Crystal record: Nb7Ir (I4/mmm)

This crystal was built from V7Ir (I4/mmm) by replacing V by Nb.

The geometry is from r2SCAN (500 eV cutoff) under symmetry constraints. Values from the hybrid HSE06, PBEsol and the machine-learned potential PET-OMat-S follow a separate relaxation.

Computing times, on virtual CPUs of a shared Intel Xeon server
Method | k-points | One run
r2SCAN | 9×9×9 | 83 s on 1 CPU
PBEsol | 9×9×9 | 90 s on 1 CPU
r2SCAN (second run) | 9×9×9 | 71 s on 1 CPU
HSE06 | 7×7×7 | 62 s on 8 CPUs
PET-OMat-S | n/a | under 1 s on 1 CPU
One run is the wall time to compute the 8-atom cell from scratch, at fixed geometry with those k-points, plus any analysis of its bands, orbitals and charges, which differs between methods.

HSE06 tends to make a metal's bands too wide and its moments too large, so a GGA is often nearer to measurement. The density of states is a broadened average over interpolated bands, and can be 20% or more from the value at the Fermi level itself.

data_Nb7Ir
_symmetry_space_group_name_H-M 'I4/mmm'
_symmetry_Int_Tables_number 139
_cell_length_a 4.606
_cell_length_b 4.606
_cell_length_c 13.09
_cell_angle_alpha 90
_cell_angle_beta 90
_cell_angle_gamma 90
loop_
_atom_site_label
_atom_site_fract_x
_atom_site_fract_y
_atom_site_fract_z
Nb1 0 0 0
Nb2 0 0 0.2471
Nb3 0 0.5 0.1236
Ir1 0 0 0.5

At 0 K, r2SCAN finds no imaginary vibration at the zone centre.

Property | r2SCAN | HSE06 | PBEsol | PET-OMat-S
Formation energy (eV/atom) | −0.243 | −0.278 | −0.219 | −0.208
Volume per atom (Å³) | 17.35 | 17.14 | 16.93 | 17.71
Bulk modulus (GPa) | n/a | n/a | 210 | 196
Density of states at E_F (states/eV per atom) | 0.65 | 0.54 | 0.67 | n/a
Shear modulus (GPa) | n/a | n/a | 80 | 51
Debye temperature from elasticity (K) | n/a | n/a | 361 | 293
Highest phonon at Γ (cm⁻¹) | 247 | n/a | 248 | 236

It has no band gap in r2SCAN, and the states at the Fermi level are mainly Nb d. It has none in HSE06 either.